Monoclinic AlPS2Te2 from first principles

The starting structure is that of BPS4 (I222), with B replaced by Al and half of the S replaced by Te in one ordered arrangement.

We optimised the atoms and lattice with plane-wave PBE+D3(BJ) in VASP, keeping the symmetry. We then ran G0W0@PBE (ABINIT) on the result. For comparison we relaxed it with the machine-learned potential PET-OMAD-S+D3(BJ).

Computing times, on virtual CPUs of a shared server
Method | k-points | One run
PBE+D3(BJ) (VASP) | 5×5×6 | not given
r2SCAN+D3(BJ) (GPAW) | 5×5×6 | 4.1 min on 2 CPUs
HSE06 (PySCF) | 3×3×3 | not given
G0W0@PBE (ABINIT) | 2×2×3 | not given
PET-OMAD-S+D3(BJ) | n/a | under 1 s on 1 CPU
One run is the wall time to compute the 6-atom cell from scratch, at fixed geometry with those k-points, plus any analysis of its bands, orbitals and charges, which differs between methods.

The G0W0@PBE gap is rough, as its k-mesh is coarse. Spin-orbit coupling is left out of the properties listed below, though the crystal holds Te. The formation energy's elemental references include orthorhombic P and the S8 molecule.

Property | Method and value
Band gap (eV) | PBE+D3(BJ) gives 0.48, G0W0@PBE gives 1.41
Formation energy (eV/atom) | PBE+D3(BJ) gives −0.268, PET-OMAD-S+D3(BJ) gives −0.251
Volume per atom (Å³) | PBE+D3(BJ) gives 28.45, PET-OMAD-S+D3(BJ) gives 26.19
Bulk modulus (GPa) | PBE+D3(BJ) gives 14

In PBE+D3(BJ) the gap is direct; the valence edge is mainly Te p; the conduction edge is mainly Te p, P s and S p.

At 0 K, PBE+D3(BJ) finds no imaginary vibration at the zone centre, though PET-OMAD-S+D3(BJ) finds almost no stiffness against one strain.

The crystal is monoclinic (C2). Its primitive cell in extended XYZ format, in Å:
6
Lattice="3.5364 -3.1572 4.3019 -3.5506 3.1412 4.3019 -2.7735 -3.1208 -4.3008" pbc="T T T"
Al -4.887 1.536 2.152
P -3.506 3.102 4.302
S -0.734 -2.647 4.501
S -0.245 -2.097 -0.198
Te -1.05 0.735 2.074
Te -3.641 -2.18 2.229